Relaxed structures from a DFT study of Ta on Nb's site in LiNbO3 (R3c)

They can include metastable forms and reference structures, such as a clean host or a free molecule. Learned potentials proposed many of the starting structures, and made any amorphous part.

A periodic cell (Li16Nb15O48Ta, charge +3, net moment 1 μB), relaxed in DD-RSH-CAM:
80
Lattice="-5.1376 -8.8986 0 -10.2753 0 0 -5.1376 -2.9662 -9.2559" pbc="T T T"
Li -7.728 -7.389 -9.219
Li -12.807 -7.311 -9.243
Nb -17.615 -10.33 -8.759
Nb -12.932 -10.268 -8.589
Nb -10.269 -5.964 -8.546
Nb -15.436 -5.913 -8.521
O -14.464 -10.597 -7.656
O -17.327 -8.878 -7.666
O -11.91 -6.206 -7.675
O -6.779 -6.164 -7.657
O -11.771 -2.788 -7.71
O -6.838 -2.843 -7.654
O -12.247 -8.878 -7.608
O -14.414 -7.173 -7.629
O -9.257 -7.231 -7.643
O -14.86 -4.356 -7.598
O -9.709 -4.434 -7.646
O -9.084 -10.729 -7.284
Li -12.772 -4.5 -7.16
Li -7.933 -4.609 -6.988
Li -15.394 -8.866 -6.868
Li -10.365 -8.681 -6.807
Ta -5.55 -3.037 -6.354
Nb -12.872 -7.359 -6.208
Nb -7.702 -7.431 -6.213
Nb -10.3 -2.967 -6.201
O -13.817 -2.384 -6.198
O -10.959 -10.399 -5.351
O -8.762 -8.697 -5.355
O -16 -10.328 -5.336
O -13.873 -8.648 -5.329
O -16.375 -7.652 -5.317
O -11.255 -7.627 -5.327
O -8.323 -5.91 -5.34
O -13.457 -5.785 -5.339
O -11.402 -4.206 -5.324
O -8.681 -3.241 -5.343
O -6.155 -4.354 -5.244
Li -10.209 -5.986 -4.776
Li -12.893 -10.359 -4.59
Li -7.584 -10.198 -4.554
Li -15.385 -5.965 -4.581
Nb -15.398 -8.89 -3.904
Nb -10.272 -8.904 -3.889
Nb -7.683 -4.483 -3.881
Nb -12.758 -4.603 -3.795
O -12.281 -2.959 -3.09
O -4.123 -1.317 -3.054
O -11.897 -9.154 -3.018
O -6.752 -9.154 -3.039
O -14.804 -7.365 -3.005
O -9.646 -7.396 -3.028
O -6.734 -5.757 -2.957
O -9.4 -4.685 -3.04
O -4.174 -4.695 -3.043
O -7.133 -2.97 -3.002
O -9.249 -1.265 -3.008
O -11.849 -5.87 -2.899
Li -12.895 -7.536 -2.434
Li -7.683 -7.501 -2.399
Li -10.292 -2.861 -2.356
Li -5.134 -3.004 -2.326
Nb -10.153 -5.824 -1.666
Nb -7.688 -1.488 -1.576
Nb -2.6 -1.499 -1.605
Nb -5.121 -5.967 -1.547
O -11.228 -1.766 -0.751
O -8.298 -8.86 -0.742
O -13.422 -8.842 -0.679
O -11.101 -7.286 -0.716
O -8.578 -6.111 -0.705
O -10.869 -4.461 -0.683
O -5.73 -4.438 -0.707
O -3.586 -2.782 -0.702
O -8.731 -2.736 -0.674
O -6.078 -1.744 -0.709
O -6.088 -7.257 -0.641
O -13.771 -6.219 -0.631
Li -15.409 -8.986 -0.369
Li -5.023 -0.139 -0.002

A periodic cell (Li16Nb15O48Ta, charge +2), relaxed in DD-RSH-CAM:
80
Lattice="-5.1376 -8.8986 0 -10.2753 0 0 -5.1376 -2.9662 -9.2559" pbc="T T T"
Li -7.735 -7.396 -9.228
Li -12.822 -7.326 -9.245
Nb -17.704 -10.355 -8.677
Nb -12.896 -10.281 -8.579
Nb -10.278 -5.951 -8.539
Nb -15.441 -5.931 -8.536
O -17.325 -8.882 -7.652
O -11.917 -6.167 -7.672
O -6.798 -6.184 -7.675
O -14.899 -4.405 -7.654
O -11.731 -2.794 -7.716
O -6.726 -2.782 -7.691
O -14.43 -10.608 -7.65
O -12.236 -8.853 -7.625
O -14.412 -7.198 -7.645
O -9.271 -7.235 -7.65
O -9.673 -4.437 -7.647
O -9.085 -10.734 -7.299
Li -12.876 -4.391 -7.062
Li -7.855 -4.571 -6.993
Li -15.384 -8.872 -6.885
Li -10.297 -8.773 -6.823
Ta -5.444 -2.961 -6.322
Nb -12.865 -7.354 -6.222
Nb -7.707 -7.42 -6.22
Nb -10.284 -2.979 -6.205
O -13.79 -2.546 -6.112
O -15.987 -10.336 -5.354
O -13.466 -5.767 -5.359
O -11.005 -10.347 -5.331
O -8.773 -8.668 -5.349
O -13.871 -8.634 -5.337
O -16.378 -7.649 -5.324
O -11.26 -7.61 -5.326
O -8.308 -5.892 -5.346
O -11.355 -4.225 -5.311
O -8.656 -3.231 -5.345
O -6.115 -4.309 -5.248
Li -7.675 -10.272 -4.69
Li -10.196 -5.981 -4.729
Li -12.903 -10.349 -4.599
Li -15.398 -5.949 -4.604
Nb -15.416 -8.893 -3.907
Nb -10.298 -8.908 -3.894
Nb -7.681 -4.469 -3.893
Nb -12.766 -4.605 -3.815
O -6.77 -9.156 -3.057
O -12.293 -2.961 -3.111
O -4.151 -1.317 -3.058
O -11.913 -9.14 -3.004
O -14.807 -7.374 -3.01
O -9.663 -7.398 -3.019
O -6.722 -5.751 -2.979
O -9.378 -4.71 -3.037
O -4.174 -4.699 -3.036
O -7.127 -2.96 -3.003
O -9.26 -1.273 -3.023
O -11.857 -5.867 -2.921
Li -12.895 -7.526 -2.363
Li -7.684 -7.489 -2.391
Li -10.295 -2.898 -2.352
Li -5.145 -2.998 -2.312
Nb -5.131 -5.959 -1.561
Nb -10.178 -5.87 -1.643
Nb -7.707 -1.491 -1.574
Nb -2.607 -1.499 -1.622
O -11.244 -1.775 -0.77
O -13.45 -8.865 -0.674
O -8.302 -8.869 -0.741
O -11.182 -7.267 -0.699
O -6.115 -7.253 -0.682
O -8.595 -6.128 -0.7
O -10.894 -4.47 -0.715
O -5.742 -4.436 -0.709
O -8.743 -2.768 -0.704
O -3.601 -2.782 -0.721
O -6.091 -1.739 -0.709
O -13.8 -6.224 -0.619
Li -10.304 -0.1 -0.218
Li -5.061 -0.1 -0.007

A periodic cell (Li16Nb15O48Ta), relaxed in DD-RSH-CAM:
80
Lattice="-5.1376 -8.8986 0 -10.2753 0 0 -5.1376 -2.9662 -9.2559" pbc="T T T"
Nb -17.975 -10.377 -8.548
Nb -12.85 -10.373 -8.547
Nb -15.417 -5.939 -8.547
Nb -10.276 -5.93 -8.538
O -14.467 -10.616 -7.665
O -9.33 -10.62 -7.66
O -17.371 -8.867 -7.66
O -12.239 -8.866 -7.664
O -14.409 -7.221 -7.661
O -9.27 -7.221 -7.659
O -11.898 -6.166 -7.661
O -6.76 -6.171 -7.668
O -14.806 -4.415 -7.656
O -9.665 -4.416 -7.658
O -11.837 -2.769 -7.664
O -6.699 -2.772 -7.656
Li -15.413 -8.9 -6.959
Li -10.277 -8.891 -6.951
Li -7.71 -4.456 -6.961
Li -12.838 -4.444 -6.959
Ta -5.142 -2.965 -6.26
Nb -12.848 -7.411 -6.223
Nb -7.711 -7.413 -6.223
Nb -10.278 -2.965 -6.223
O -13.859 -8.706 -5.351
O -8.324 -5.9 -5.35
O -11.287 -4.256 -5.351
O -16.03 -10.346 -5.349
O -10.887 -10.335 -5.345
O -8.715 -8.708 -5.348
O -16.367 -7.643 -5.341
O -11.23 -7.644 -5.345
O -13.463 -5.902 -5.345
O -6.165 -4.261 -5.347
O -13.788 -3.205 -5.342
O -8.663 -3.191 -5.338
Li -17.988 -10.385 -4.673
Li -12.839 -10.376 -4.659
Li -5.144 -5.924 -4.654
Li -10.28 -5.93 -4.649
Nb -15.413 -8.896 -3.91
Nb -10.282 -8.909 -3.917
Nb -12.852 -4.436 -3.917
Nb -7.694 -4.445 -3.918
O -11.901 -9.133 -3.032
O -6.758 -9.127 -3.029
O -14.798 -7.384 -3.028
O -9.669 -7.386 -3.034
O -11.839 -5.734 -3.036
O -6.698 -5.741 -3.03
O -9.324 -4.687 -3.037
O -4.191 -4.683 -3.03
O -12.232 -2.931 -3.029
O -7.096 -2.934 -3.025
O -9.272 -1.289 -3.029
O -4.132 -1.289 -3.027
Li -12.841 -7.411 -2.349
Li -7.71 -7.414 -2.348
Li -10.272 -2.969 -2.342
Li -5.137 -2.967 -2.333
Nb -10.279 -5.931 -1.613
Nb -5.142 -5.929 -1.599
Nb -7.71 -1.48 -1.598
Nb -2.574 -1.481 -1.599
O -13.461 -8.864 -0.72
O -8.321 -8.866 -0.717
O -11.294 -7.219 -0.726
O -6.153 -7.222 -0.722
O -13.802 -6.16 -0.709
O -8.663 -6.166 -0.717
O -10.887 -4.414 -0.724
O -5.755 -4.414 -0.72
O -8.72 -2.772 -0.719
O -3.583 -2.773 -0.72
O -11.229 -1.712 -0.714
O -6.093 -1.711 -0.712
Li -15.418 -8.896 -0.056
Li -10.28 -8.894 -0.021
Li -12.848 -4.445 -0.025
Li -7.708 -4.444 -0.031

A periodic cell (Li16Nb15O48Ta, charge +1, net moment 1 μB), relaxed in DD-RSH-CAM:
80
Lattice="-5.1376 -8.8986 0 -10.2753 0 0 -5.1376 -2.9662 -9.2559" pbc="T T T"
Nb -15.444 -6.025 -8.602
Nb -10.272 -5.907 -8.553
Nb -17.984 -10.37 -8.535
Nb -12.843 -10.383 -8.542
O -14.457 -10.621 -7.658
O -17.382 -8.862 -7.653
O -12.211 -8.886 -7.651
O -14.402 -7.233 -7.673
O -9.239 -7.197 -7.678
O -11.881 -6.195 -7.659
O -6.737 -6.156 -7.652
O -14.747 -4.443 -7.678
O -9.673 -4.403 -7.659
O -11.847 -2.762 -7.661
O -6.676 -2.787 -7.672
O -9.351 -10.586 -7.611
Li -10.231 -8.791 -7.104
Li -12.745 -4.501 -6.962
Li -15.422 -8.916 -6.937
Li -7.74 -4.446 -6.947
Ta -5.056 -3.142 -6.41
Nb -12.853 -7.432 -6.228
Nb -7.724 -7.411 -6.213
Nb -10.281 -2.952 -6.221
O -13.875 -8.712 -5.358
O -8.756 -8.702 -5.353
O -11.294 -4.258 -5.36
O -6.145 -4.238 -5.358
O -11.005 -10.425 -5.276
O -16.038 -10.342 -5.347
O -11.222 -7.722 -5.345
O -16.378 -7.646 -5.337
O -13.435 -5.919 -5.35
O -8.321 -5.888 -5.346
O -13.798 -3.211 -5.344
O -8.67 -3.194 -5.335
Li -7.735 -10.383 -4.666
Li -10.279 -5.886 -4.665
Li -12.95 -10.375 -4.613
Li -5.138 -5.936 -4.614
Nb -15.429 -8.883 -3.912
Nb -10.263 -8.831 -3.866
Nb -12.837 -4.438 -3.91
Nb -7.701 -4.425 -3.908
O -4.148 -1.287 -3.058
O -11.88 -9.094 -3.001
O -6.77 -9.128 -3.029
O -14.811 -7.375 -3.032
O -9.625 -7.346 -2.995
O -11.816 -5.733 -3.035
O -6.695 -5.719 -3.035
O -9.317 -4.665 -3.019
O -4.182 -4.693 -3.037
O -12.233 -2.929 -3.03
O -7.085 -2.901 -3.045
O -9.261 -1.271 -3.04
Li -10.266 -2.938 -2.375
Li -12.86 -7.393 -2.331
Li -7.665 -7.399 -2.311
Li -5.131 -2.965 -2.343
Nb -10.268 -5.933 -1.601
Nb -5.144 -5.914 -1.604
Nb -7.712 -1.467 -1.592
Nb -2.574 -1.474 -1.603
O -13.47 -8.851 -0.708
O -8.323 -8.857 -0.722
O -11.293 -7.195 -0.707
O -6.168 -7.215 -0.738
O -13.811 -6.165 -0.7
O -8.671 -6.149 -0.689
O -10.908 -4.395 -0.711
O -5.751 -4.405 -0.723
O -8.722 -2.768 -0.734
O -3.595 -2.765 -0.735
O -11.234 -1.709 -0.716
O -6.099 -1.702 -0.699
Li -15.439 -8.887 -0.162
Li -10.277 -8.885 -0.004
Li -2.623 -4.45 -0.022
Li -7.679 -4.437 -0.025

A periodic cell (Li16Nb15O48Ta, charge -2), relaxed in DD-RSH-CAM:
80
Lattice="-5.1376 -8.8986 0 -10.2753 0 0 -5.1376 -2.9662 -9.2559" pbc="T T T"
Nb -17.94 -10.435 -8.64
Nb -12.85 -10.365 -8.558
Nb -15.388 -5.996 -8.647
Nb -10.276 -5.92 -8.552
O -14.467 -10.605 -7.674
O -12.218 -8.87 -7.662
O -14.39 -7.245 -7.668
O -9.296 -7.218 -7.668
O -11.901 -6.158 -7.675
O -6.766 -6.171 -7.655
O -9.646 -4.42 -7.659
O -11.815 -2.802 -7.669
O -6.721 -2.771 -7.663
O -9.352 -10.618 -7.647
O -17.443 -8.893 -7.585
O -14.85 -4.416 -7.61
Li -15.444 -8.909 -6.989
Li -10.239 -8.917 -6.968
Li -12.873 -4.459 -7
Li -7.677 -4.484 -6.96
Nb -7.641 -7.415 -6.322
Ta -5.091 -2.967 -6.341
Nb -12.861 -7.413 -6.236
Nb -10.287 -2.965 -6.237
O -16.039 -10.348 -5.359
O -10.893 -10.337 -5.356
O -13.846 -8.719 -5.35
O -16.33 -7.65 -5.35
O -11.247 -7.621 -5.353
O -13.474 -5.897 -5.359
O -11.274 -4.269 -5.35
O -13.768 -3.195 -5.351
O -8.671 -3.167 -5.353
O -8.74 -8.62 -5.273
O -8.323 -5.869 -5.341
O -6.158 -4.199 -5.315
Li -7.715 -10.352 -4.688
Li -10.239 -5.955 -4.669
Li -5.149 -5.902 -4.682
Li -7.666 -1.498 -4.664
Nb -10.236 -8.948 -4.003
Nb -7.686 -4.503 -4.004
Nb -15.416 -8.886 -3.922
Nb -12.852 -4.429 -3.928
O -11.912 -9.14 -3.031
O -6.765 -9.121 -3.045
O -14.784 -7.386 -3.032
O -9.735 -7.41 -2.957
O -6.682 -5.765 -3.044
O -11.864 -5.73 -3.043
O -9.337 -4.686 -3.032
O -4.197 -4.673 -3.045
O -7.151 -2.955 -2.977
O -12.216 -2.935 -3.03
O -9.296 -1.289 -3.043
O -4.113 -1.32 -3.038
Li -12.811 -7.438 -2.35
Li -7.735 -7.426 -2.373
Li -5.168 -2.978 -2.363
Li -10.239 -2.988 -2.342
Nb -10.218 -5.933 -1.701
Nb -7.642 -1.479 -1.697
Nb -5.152 -5.93 -1.61
Nb -2.584 -1.482 -1.608
O -8.335 -8.866 -0.729
O -13.454 -8.842 -0.719
O -6.14 -7.235 -0.723
O -8.626 -6.165 -0.723
O -13.818 -6.135 -0.722
O -10.886 -4.381 -0.718
O -5.766 -4.413 -0.731
O -3.568 -2.788 -0.72
O -8.733 -2.695 -0.662
O -11.245 -1.683 -0.724
O -6.056 -1.713 -0.724
O -11.308 -7.129 -0.639
Li -7.712 -4.413 -0.053
Li -10.279 -8.866 -0.047
Li -12.805 -4.473 -0.032
Li -10.229 -0.026 -0.045

A periodic cell (Li16Nb15O48Ta, charge -1, net moment 1 μB), relaxed in DD-RSH-CAM:
80
Lattice="-5.1376 -8.8986 0 -10.2753 0 0 -5.1376 -2.9662 -9.2559" pbc="T T T"
Nb -17.958 -10.41 -8.59
Nb -15.41 -5.976 -8.596
Nb -12.852 -10.364 -8.546
Nb -10.277 -5.921 -8.538
O -14.471 -10.608 -7.664
O -12.23 -8.864 -7.657
O -14.402 -7.233 -7.658
O -9.285 -7.215 -7.66
O -11.903 -6.159 -7.663
O -9.658 -4.415 -7.653
O -11.829 -2.785 -7.66
O -6.716 -2.768 -7.658
O -9.343 -10.608 -7.647
O -17.419 -8.88 -7.609
O -6.771 -6.16 -7.64
O -14.839 -4.415 -7.622
Li -15.434 -8.903 -6.967
Li -10.263 -8.902 -6.952
Li -12.856 -4.463 -6.97
Li -7.686 -4.465 -6.955
Nb -7.673 -7.402 -6.272
Ta -5.112 -2.966 -6.299
Nb -12.858 -7.411 -6.224
Nb -10.287 -2.963 -6.223
O -16.038 -10.344 -5.349
O -10.896 -10.331 -5.34
O -13.857 -8.711 -5.345
O -8.738 -8.649 -5.295
O -16.352 -7.642 -5.339
O -11.243 -7.631 -5.343
O -13.47 -5.896 -5.349
O -8.33 -5.885 -5.324
O -11.285 -4.26 -5.346
O -6.171 -4.221 -5.323
O -13.778 -3.194 -5.335
O -8.672 -3.176 -5.339
Li -12.825 -10.386 -4.668
Li -7.719 -10.357 -4.671
Li -5.154 -5.909 -4.663
Li -10.265 -5.944 -4.646
Nb -10.262 -8.931 -3.958
Nb -7.698 -4.478 -3.958
Nb -15.416 -8.888 -3.91
Nb -12.854 -4.428 -3.916
O -11.908 -9.126 -3.021
O -6.766 -9.122 -3.033
O -14.795 -7.383 -3.024
O -9.713 -7.399 -2.984
O -6.695 -5.75 -3.031
O -11.853 -5.728 -3.035
O -9.335 -4.674 -3.018
O -4.197 -4.676 -3.032
O -12.226 -2.929 -3.023
O -7.134 -2.943 -2.988
O -9.288 -1.286 -3.029
O -4.128 -1.302 -3.027
Li -7.727 -7.419 -2.358
Li -12.827 -7.414 -2.336
Li -10.262 -2.97 -2.334
Li -5.156 -2.972 -2.342
Nb -10.242 -5.921 -1.655
Nb -5.151 -5.927 -1.597
Nb -7.673 -1.476 -1.645
Nb -2.582 -1.479 -1.597
O -13.46 -8.853 -0.709
O -8.334 -8.863 -0.718
O -11.313 -7.16 -0.663
O -6.15 -7.229 -0.719
O -8.645 -6.161 -0.712
O -13.814 -6.147 -0.712
O -10.892 -4.393 -0.699
O -5.765 -4.41 -0.721
O -3.582 -2.778 -0.717
O -8.728 -2.717 -0.678
O -11.242 -1.696 -0.717
O -6.076 -1.705 -0.713
Li -15.395 -8.905 -0.049
Li -10.284 -8.872 -0.029
Li -12.835 -4.457 -0.016
Li -7.712 -4.421 -0.032

A periodic cell (Li16Nb15O48Ta, charge +4), relaxed in r2SCAN:
80
Lattice="-5.1376 -8.8986 0 -10.2753 0 0 -5.1376 -2.9662 -9.2559" pbc="T T T"
Li -12.832 -7.435 -9.213
Li -7.731 -7.359 -9.162
Nb -17.646 -10.502 -8.774
O -9.718 -9.703 -8.844
Nb -15.415 -5.974 -8.553
Nb -10.322 -5.947 -8.556
Nb -12.872 -10.402 -8.482
O -17.419 -8.976 -7.697
O -12.164 -8.839 -7.69
O -14.431 -7.31 -7.656
O -9.288 -7.258 -7.665
O -6.806 -6.173 -7.679
O -11.977 -6.122 -7.673
O -9.612 -4.365 -7.724
O -14.783 -4.324 -7.684
O -14.521 -10.579 -7.638
O -11.901 -2.92 -7.605
O -6.625 -2.81 -7.603
Li -7.79 -4.561 -7.089
Li -12.93 -4.498 -6.964
Li -15.438 -8.896 -6.88
Li -10.364 -8.734 -6.884
Nb -10.31 -3.016 -6.256
Nb -7.743 -7.472 -6.244
Nb -12.865 -7.442 -6.247
Ta -5.232 -3.183 -6.134
O -16.082 -10.397 -5.356
O -10.901 -10.41 -5.404
O -13.857 -8.792 -5.358
O -8.743 -8.836 -5.398
O -16.326 -7.695 -5.409
O -11.189 -7.655 -5.377
O -8.392 -5.92 -5.352
O -13.756 -3.188 -5.413
O -8.573 -3.183 -5.38
O -13.52 -5.896 -5.338
O -11.224 -4.405 -5.309
O -6.105 -4.502 -5.225
Li -15.37 -6.128 -4.865
Li -12.831 -10.346 -4.657
Li -10.254 -6.082 -4.699
Li -12.879 -1.525 -4.688
Nb -10.295 -8.968 -3.96
Nb -12.745 -4.473 -3.986
Nb -7.81 -4.395 -4.014
Nb -15.429 -8.938 -3.931
O -11.977 -9.169 -3.093
O -6.817 -9.101 -3.066
O -9.68 -7.369 -3.08
O -14.791 -7.332 -3.071
O -12.158 -2.923 -3.073
O -6.881 -5.909 -2.98
O -9.442 -4.621 -3.039
O -4.257 -4.577 -3.022
O -7.036 -2.991 -3.035
O -9.284 -1.376 -3.032
O -4.132 -1.345 -3.008
O -11.938 -5.818 -2.933
Li -12.885 -7.501 -2.694
Li -7.872 -7.573 -2.464
Li -10.287 -2.918 -2.286
Li -5.127 -2.845 -2.263
Nb -5.301 -5.728 -1.98
Nb -10.158 -5.876 -1.67
Nb -7.719 -1.527 -1.621
Nb -2.538 -1.541 -1.643
O -11.14 -1.771 -0.764
O -6.033 -1.681 -0.762
O -13.525 -8.863 -0.68
O -8.157 -8.788 -0.737
O -11.111 -7.41 -0.72
O -8.536 -6.165 -0.742
O -10.956 -4.49 -0.67
O -5.838 -4.412 -0.749
O -8.702 -2.875 -0.726
O -3.579 -2.82 -0.732
O -13.904 -6.143 -0.567
O -5.624 -7.272 -0.428
Li -10.246 -0.233 -0.092
Li -4.911 -0.176 -0.139
